Relaxed structures: BaZrO3

One point defect at a time was put into BaZrO3: O vacancy; Ba-on-Zr antisite. The perfect cell has 40 atoms. Its lattice was held, and the atoms relaxed.

A neutral O vacancy in BaZrO3 (Pm-3m), 40-atom cell, relaxed in PBE (VASP):
{"group": "P4/mmm", "cell": {"a": 8.472, "c": 8.472}, "sites": [["Ba", "4j", 0.2495, 0.2495, 0], ["Ba", "4k", 0.2518, 0.2518, 0.5], ["O", "1b", 0, 0, 0.5], ["O", "1c", 0.5, 0.5, 0], ["O", "1d", 0.5, 0.5, 0.5], ["O", "2e", 0, 0.5, 0.5], ["O", "2f", 0, 0.5, 0], ["O", "8s", 0, 0.2487, 0.2472], ["O", "8t", 0.2498, 0.5, 0.252], ["Zr", "2g", 0, 0, 0.2518], ["Zr", "2h", 0.5, 0.5, 0.2491], ["Zr", "4i", 0, 0.5, 0.2495]]}

A neutral Ba-on-Zr antisite in BaZrO3 (Pm-3m), 40-atom cell, relaxed in PBE (VASP):
40
Lattice="5.9906 3.4587 4.8914 -5.9906 3.4587 4.8914 0 -6.9173 4.8914" pbc="T T T"
Ba -0.007 0.005 3.633
O -1.93 0.959 4.596
O 1.404 1.387 4.93
O 0.092 -1.618 5.335
Zr -0.006 -3.456 6.078
Zr -3.001 1.732 6.079
Zr 2.99 1.732 6.078
O -0.098 -5.293 6.822
O 2.794 -0.14 7.133
O -2.909 -0.12 7.155
O 4.581 2.081 7.218
O -1.278 2.452 7.161
O 1.557 -2.853 7.44
Ba 0.01 0.037 7.408
O -1.482 -2.737 7.461
O 1.671 2.674 7.495
O -4.081 2.498 7.558
Zr -3.001 -1.727 8.524
Zr 2.99 -1.727 8.524
Zr -0.006 3.461 8.524
O -4.52 -0.717 9.587
O 4.422 -0.599 9.608
O -1.683 4.248 9.551
O 1.44 -0.861 9.697
O -1.536 -0.787 9.75
Ba 2.974 1.736 9.749
Ba -0.052 -3.339 9.779
Ba -2.95 1.667 9.817
O 0.007 1.762 9.803
O -3.092 -3.333 9.893
O 3.185 -3.312 9.915
O 1.266 4.471 9.885
Zr -0.006 0.003 10.97
O -0.018 -1.757 12.135
Ba 2.934 -1.661 12.122
Ba -2.985 -1.73 12.19
O 1.525 0.793 12.189
O -1.452 0.867 12.242
Ba 0.042 3.347 12.161
Ba -0.022 -0.032 14.534
